Relaxed structures: TaN

Films of TaN with (10-10) faces were cut to different thicknesses. Each has the bulk's composition, and bare surfaces. The in-plane lattice was held at the bulk's, and all atoms relaxed.

The (10-10) surface of TaN (P63/mmc), 12.5 Å film, relaxed in PBEsol (VASP):
20
Lattice="2.8913 0 0 0 5.8683 0 0 0 24.6723" pbc="T T F"
N 0 1.467 6.703
Ta 1.446 0.073 7.328
Ta 1.446 2.861 7.328
N 0 4.401 8.132
N 1.446 1.467 8.987
Ta 0 2.949 9.804
Ta 0 5.853 9.804
N 1.446 4.401 10.679
N 0 1.467 11.491
Ta 1.446 0 12.336
Ta 1.446 2.934 12.336
N 0 4.401 13.182
N 1.446 1.467 13.993
Ta 0 0.015 14.868
Ta 0 2.919 14.868
N 1.446 4.401 15.686
N 0 1.467 16.541
Ta 1.446 3.007 17.345
Ta 1.446 5.796 17.345
N 0 4.401 17.969
